Relaxed structures: Bi2O2Te

In Bi2O2Te, every Bi atom was replaced by Sc or In. Each began in the structure of Bi2O2Te, and the atoms and the lattice relaxed within its symmetry.

Sc2O2Te (I4/mmm), unstable to distortion according to a learned potential, relaxed in PBEsol (VASP):
{"group": "I4/mmm", "cell": {"a": 3.689, "c": 11.647}, "sites": [["O", "4d", 0, 0.5, 0.25], ["Sc", "4e", 0, 0, 0.3337], ["Te", "2a", 0, 0, 0]]}
